Computed properties of HfZrPd2Si4 (Pm)

This crystal was derived from HfTiPd2Si4 (Pm; itself made from TiSi by substitution) by replacing Ti by Zr.

Method
PBE: plane-wave DFT (Quantum ESPRESSO), gave the structure
PET-OMAD-S: machine-learned potential, relaxed for itself

Computing times, on virtual CPUs of a shared server
Method | k-points | One run
PBE (Quantum ESPRESSO) | 8×10×5 | 5.4 min on 8 CPUs
LAK (VASP) | 8×10×5 | not given
PET-OMAD-S | n/a | under 1 s on 1 CPU
One run is the wall time to compute the 8-atom cell from scratch, at fixed geometry with those k-points, plus any analysis of its bands, orbitals and charges, which differs between methods.

The density of states is a broadened average over interpolated bands, and can be 20% or more from the value at the Fermi level itself.

Structure
The crystal is monoclinic, Pm (No. 6), with a = 4.982 Å, b = 3.660 Å, c = 7.286 Å, β = 90.3°. Its sites are Si 1b (0.856, 1/2, 0.549), 1a (0.148, 0, 0.438), 1a (0.351, 0, 0.941), 1b (0.645, 1/2, 0.051); Zr 1b (0.363, 1/2, 0.667); Pd 1a (0.638, 0, 0.342), 1a (0.861, 0, 0.846); Hf 1b (0.138, 1/2, 0.167).

Properties
Method | Formation energy (eV/atom) | Volume per atom (Å³) | Bulk modulus (GPa) | Density of states at E_F (states/eV per atom)
PBE | −0.503 | 16.61 | n/a | 0.37
PET-OMAD-S | −0.584 | 15.82 | 141 | n/a

It has no band gap in PBE.

Stability
At 0 K, PET-OMAD-S finds it unstable, with imaginary vibration in a supercell of 64 atoms (down to 59i cm⁻¹).